Relaxed structures: HfZr3CN3

Films of HfZr3CN3 with (110) faces were cut to different thicknesses. Each has the bulk's composition, and bare surfaces. The in-plane lattice was held at the bulk's, and all atoms relaxed.

The (110) surface of HfZr3CN3 (P4mm), 4.6 Å film, relaxed in r2SCAN:
16
Lattice="9.2051 0 0 0 4.6032 0 0 0 15.2838" pbc="T T F"
N 2.3 0 6.436
C 4.645 2.302 6.439
N 9.139 2.302 6.473
Zr 0.058 0 6.602
Zr 4.549 0 6.554
N 6.94 0 6.605
Zr 2.305 2.302 6.58
Hf 6.885 2.302 6.578
Zr 2.305 0 8.704
Hf 6.885 0 8.706
Zr 0.058 2.302 8.682
Zr 4.549 2.302 8.73
N 6.94 2.302 8.679
C 4.645 0 8.845
N 9.139 0 8.811
N 2.3 2.302 8.848

The (110) surface of HfZr3CN3 (P4mm), 4.6 Å film, relaxed in PBEsol:
16
Lattice="9.1409 0 0 0 4.5696 0 0 0 15.2838" pbc="T T F"
N 2.282 0 6.453
C 4.603 2.285 6.457
N 9.09 2.285 6.476
Zr 0.039 0 6.605
Zr 4.534 0 6.559
N 6.885 0 6.568
Zr 2.284 2.285 6.593
Hf 6.845 2.285 6.595
Zr 2.284 0 8.691
Hf 6.845 0 8.689
Zr 0.039 2.285 8.679
Zr 4.534 2.285 8.725
N 6.885 2.285 8.715
C 4.603 0 8.827
N 9.09 0 8.808
N 2.282 2.285 8.831

The (110) surface of HfZr3CN3 (P4mm), 6.9 Å film, relaxed in r2SCAN:
24
Lattice="9.2051 0 0 0 4.6032 0 0 0 17.5675" pbc="T T F"
N 2.265 0 6.438
C 4.639 2.302 6.37
N 9.155 2.302 6.443
N 6.962 0 6.514
Zr 0.005 0 6.63
Zr 4.595 0 6.55
Zr 2.329 2.302 6.598
Hf 6.879 2.302 6.634
Zr 2.331 0 8.784
C 4.622 0 8.784
Hf 6.847 0 8.784
N 9.165 0 8.784
Zr 0.042 2.302 8.784
N 2.304 2.302 8.784
Zr 4.575 2.302 8.784
N 6.919 2.302 8.784
Zr 0.005 0 10.937
Hf 6.879 2.302 10.934
Zr 4.595 0 11.017
Zr 2.329 2.302 10.97
N 2.265 0 11.129
N 6.962 0 11.053
N 9.155 2.302 11.125
C 4.639 2.302 11.197

The (110) surface of HfZr3CN3 (P4mm), 6.9 Å film, relaxed in PBEsol:
24
Lattice="9.1409 0 0 0 4.5696 0 0 0 17.5675" pbc="T T F"
C 4.599 2.285 6.404
N 2.258 0 6.457
N 6.901 0 6.512
N 9.102 2.285 6.451
Zr 0.002 0 6.644
Zr 4.566 0 6.567
Zr 2.3 2.285 6.618
Hf 6.842 2.285 6.648
Zr 2.306 0 8.784
C 4.586 0 8.784
Hf 6.815 0 8.784
N 9.109 0 8.784
Zr 0.032 2.285 8.784
N 2.291 2.285 8.784
Zr 4.549 2.285 8.784
N 6.865 2.285 8.784
Zr 0.002 0 10.924
Zr 2.3 2.285 10.95
Hf 6.842 2.285 10.919
Zr 4.566 0 11.001
N 2.258 0 11.111
N 6.901 0 11.056
N 9.102 2.285 11.117
C 4.599 2.285 11.164

The (110) surface of HfZr3CN3 (P4mm), 9.1 Å film, relaxed in r2SCAN:
32
Lattice="9.2051 0 0 0 4.6032 0 0 0 19.8513" pbc="T T F"
C 4.633 2.302 6.364
N 2.26 0 6.491
Zr 4.608 0 6.533
N 6.949 0 6.543
N 9.168 2.302 6.47
Zr 9.203 0 6.609
Zr 2.332 2.302 6.578
Hf 6.88 2.302 6.625
C 4.622 0 8.693
N 9.178 0 8.689
N 2.297 2.302 8.679
N 6.915 2.302 8.711
Zr 2.328 0 8.842
Hf 6.87 0 8.843
Zr 4.594 2.302 8.813
Zr 0.011 2.302 8.859
Zr 0.011 0 10.992
Zr 4.594 0 11.038
Zr 2.328 2.302 11.01
Hf 6.87 2.302 11.009
N 6.915 0 11.14
N 2.297 0 11.172
C 4.622 2.302 11.158
N 9.178 2.302 11.163
Hf 6.88 0 13.226
Zr 9.203 2.302 13.242
Zr 2.332 0 13.273
Zr 4.608 2.302 13.319
N 6.949 2.302 13.308
N 9.168 0 13.381
N 2.26 2.302 13.361
C 4.633 0 13.487

The (110) surface of HfZr3CN3 (P4mm), 9.1 Å film, relaxed in PBEsol:
32
Lattice="9.1409 0 0 0 4.5696 0 0 0 19.8513" pbc="T T F"
C 4.595 2.285 6.405
N 2.253 0 6.51
N 9.11 2.285 6.488
Zr 0 0 6.634
Zr 4.574 0 6.555
N 6.893 0 6.555
Zr 2.303 2.285 6.612
Hf 6.841 2.285 6.651
C 4.587 0 8.712
N 9.117 0 8.719
N 2.283 2.285 8.714
N 6.864 2.285 8.736
Zr 2.306 0 8.842
Hf 6.829 0 8.846
Zr 4.562 2.285 8.812
Zr 0.01 2.285 8.853
Zr 0.01 0 10.998
Zr 4.562 0 11.039
Zr 2.306 2.285 11.009
Hf 6.829 2.285 11.006
N 2.283 0 11.138
N 6.864 0 11.116
C 4.587 2.285 11.139
N 9.117 2.285 11.133
Zr 2.303 0 13.239
Hf 6.841 0 13.2
Zr 0 2.285 13.217
N 2.253 2.285 13.341
Zr 4.574 2.285 13.297
N 6.893 2.285 13.296
C 4.595 0 13.447
N 9.11 0 13.364

The (110) surface of HfZr3CN3 (P4mm), 11.4 Å film, relaxed in r2SCAN:
40
Lattice="9.2051 0 0 0 4.6032 0 0 0 22.1351" pbc="T T F"
N 2.263 0 6.434
C 4.647 2.302 6.361
Zr 4.603 0 6.509
N 6.955 0 6.535
N 9.156 2.302 6.451
Zr 0.004 0 6.607
Zr 2.314 2.302 6.56
Hf 6.893 2.302 6.618
C 4.628 0 8.719
Zr 2.331 0 8.765
Hf 6.861 0 8.804
N 9.167 0 8.777
Zr 0.04 2.302 8.784
N 2.297 2.302 8.755
Zr 4.568 2.302 8.766
N 6.924 2.302 8.763
Zr 0.016 0 11.068
N 2.271 0 11.068
Zr 4.588 0 11.068
N 6.937 0 11.068
Zr 2.332 2.302 11.068
C 4.631 2.302 11.068
Hf 6.862 2.302 11.068
N 9.163 2.302 11.068
Hf 6.861 0 13.331
Zr 2.331 0 13.37
C 4.628 0 13.416
N 9.167 0 13.358
Zr 0.04 2.302 13.351
N 2.297 2.302 13.38
Zr 4.568 2.302 13.369
N 6.924 2.302 13.372
Zr 0.004 0 15.528
Hf 6.893 2.302 15.517
Zr 4.603 0 15.626
N 6.955 0 15.6
Zr 2.314 2.302 15.575
N 2.263 0 15.701
N 9.156 2.302 15.684
C 4.647 2.302 15.774

The (110) surface of HfZr3CN3 (P4mm), 11.4 Å film, relaxed in PBEsol:
40
Lattice="9.1409 0 0 0 4.5696 0 0 0 22.1351" pbc="T T F"
C 4.606 2.285 6.407
N 2.255 0 6.464
Zr 4.571 0 6.543
N 6.897 0 6.545
N 9.103 2.285 6.475
Zr 0.001 0 6.637
Zr 2.287 2.285 6.598
Hf 6.854 2.285 6.649
C 4.59 0 8.739
Zr 2.304 0 8.783
Hf 6.826 0 8.816
N 9.109 0 8.795
Zr 0.031 2.285 8.8
N 2.285 2.285 8.775
Zr 4.544 2.285 8.783
N 6.87 2.285 8.786
Zr 0.014 0 11.068
N 2.265 0 11.068
Zr 4.558 0 11.068
N 6.882 0 11.068
Zr 2.305 2.285 11.068
C 4.594 2.285 11.068
Hf 6.827 2.285 11.068
N 9.107 2.285 11.068
Hf 6.826 0 13.319
N 9.109 0 13.34
Zr 0.031 2.285 13.336
N 6.87 2.285 13.35
Zr 2.304 0 13.352
C 4.59 0 13.396
N 2.285 2.285 13.36
Zr 4.544 2.285 13.352
Zr 0.001 0 15.498
Zr 2.287 2.285 15.537
Hf 6.854 2.285 15.486
Zr 4.571 0 15.592
N 6.897 0 15.59
N 2.255 0 15.671
C 4.606 2.285 15.728
N 9.103 2.285 15.66
